Relaxed structures: W2MoN3

Biaxial strain was applied to W2MoN3 in the (001) plane. Positive strain is tensile. Indices refer to the conventional cell of the ordered crystal (Imm2). On the hexagonal axes of the simpler crystal in which Mo and W aren't told apart, (001) is of the type {10-10}. The atoms and the rest of the lattice relaxed, so that the only stress is the imposed one.

W2MoN3 (Imm2), relaxed in PBEsol (VASP):
{"group": "Imm2", "cell": {"a": 2.846, "b": 17.169, "c": 4.935}, "sites": [["Mo", "4d", 0, 0.3334, 0.0002], ["N", "4d", 0, 0.0811, 0.3311], ["N", "4d", 0, 0.2515, 0.3329], ["N", "4d", 0, 0.4173, 0.3359], ["W", "2a", 0, 0, 0.0009], ["W", "2b", 0, 0.5, 0.9987], ["W", "4d", 0, 0.1673, 0.0002]]}

W2MoN3 (Imm2), -1.2% biaxial strain in the (001) plane, relaxed in r2SCAN (VASP):
{"group": "Imm2", "cell": {"a": 2.826, "b": 17.071, "c": 5.005}, "sites": [["Mo", "4d", 0, 0.1666, 0.9986], ["N", "4d", 0, 0.0826, 0.6643], ["N", "4d", 0, 0.2487, 0.6679], ["N", "4d", 0, 0.4191, 0.6699], ["W", "2a", 0, 0, 0.0011], ["W", "2b", 0, 0.5, 0.9981], ["W", "4d", 0, 0.3326, 0.9997]]}

W2MoN3 (Imm2), -1.2% biaxial strain in the (001) plane, relaxed in PBEsol (VASP):
{"group": "Imm2", "cell": {"a": 2.812, "b": 16.963, "c": 4.979}, "sites": [["Mo", "4d", 0, 0.1666, 0.9988], ["N", "4d", 0, 0.0829, 0.6647], ["N", "4d", 0, 0.2489, 0.6679], ["N", "4d", 0, 0.4186, 0.6697], ["W", "2a", 0, 0, 0.0008], ["W", "2b", 0, 0.5, 0.9983], ["W", "4d", 0, 0.3326, 0.9993]]}

W2MoN3 (Imm2), +1.2% biaxial strain in the (001) plane, relaxed in r2SCAN (VASP):
{"group": "Imm2", "cell": {"a": 2.894, "b": 17.485, "c": 4.92}, "sites": [["Mo", "4d", 0, 0.3335, 0.0011], ["N", "4d", 0, 0.0801, 0.6685], ["N", "4d", 0, 0.2525, 0.6664], ["N", "4d", 0, 0.4181, 0.6636], ["W", "2a", 0, 0, 0.9996], ["W", "2b", 0, 0.5, 0.0018], ["W", "4d", 0, 0.1673, 0.9997]]}

W2MoN3 (Imm2), +1.2% biaxial strain in the (001) plane, relaxed in PBEsol (VASP):
{"group": "Imm2", "cell": {"a": 2.88, "b": 17.375, "c": 4.894}, "sites": [["Mo", "4d", 0, 0.3335, 0.9994], ["N", "4d", 0, 0.0807, 0.3317], ["N", "4d", 0, 0.2519, 0.3337], ["N", "4d", 0, 0.4176, 0.3362], ["W", "2a", 0, 0, 0], ["W", "2b", 0, 0.5, 0.9982], ["W", "4d", 0, 0.1673, 0.9999]]}

W2MoN3 (Imm2), +2.4% biaxial strain in the (001) plane, relaxed in r2SCAN (VASP):
{"group": "Imm2", "cell": {"a": 2.929, "b": 17.693, "c": 4.881}, "sites": [["Mo", "4d", 0, 0.3337, 0.9974], ["N", "4d", 0, 0.0795, 0.3321], ["N", "4d", 0, 0.2535, 0.3339], ["N", "4d", 0, 0.4188, 0.3365], ["W", "2a", 0, 0, 0.9998], ["W", "2b", 0, 0.5, 0.9982], ["W", "4d", 0, 0.1675, 0.001]]}

W2MoN3 (Imm2), +2.4% biaxial strain in the (001) plane, relaxed in PBEsol (VASP):
{"group": "Imm2", "cell": {"a": 2.914, "b": 17.581, "c": 4.856}, "sites": [["Mo", "4d", 0, 0.3336, 0.9989], ["N", "4d", 0, 0.0803, 0.332], ["N", "4d", 0, 0.2524, 0.3343], ["N", "4d", 0, 0.418, 0.3363], ["W", "2a", 0, 0, 0.999], ["W", "2b", 0, 0.5, 0.9977], ["W", "4d", 0, 0.1674, 0.0001]]}

W2MoN3 (Imm2), +2.4% biaxial strain in the (001) plane, other dimensions held, relaxed in r2SCAN (VASP):
{"group": "Imm2", "cell": {"a": 2.929, "b": 17.693, "c": 4.961}, "sites": [["Mo", "4d", 0, 0.1663, 0.9986], ["N", "4d", 0, 0.081, 0.3365], ["N", "4d", 0, 0.2463, 0.3332], ["N", "4d", 0, 0.4205, 0.3316], ["W", "2a", 0, 0, 0.9984], ["W", "2b", 0, 0.5, 0.0008], ["W", "4d", 0, 0.3325, 0.0004]]}

W2MoN3 (Imm2), +2.4% biaxial strain in the (001) plane, other dimensions held, relaxed in PBEsol (VASP):
{"group": "Imm2", "cell": {"a": 2.914, "b": 17.581, "c": 4.935}, "sites": [["Mo", "4d", 0, 0.1665, 0.0003], ["N", "4d", 0, 0.0818, 0.6638], ["N", "4d", 0, 0.2474, 0.6663], ["N", "4d", 0, 0.4199, 0.6687], ["W", "2a", 0, 0, 0.002], ["W", "2b", 0, 0.5, 0.9999], ["W", "4d", 0, 0.3326, 0.9999]]}
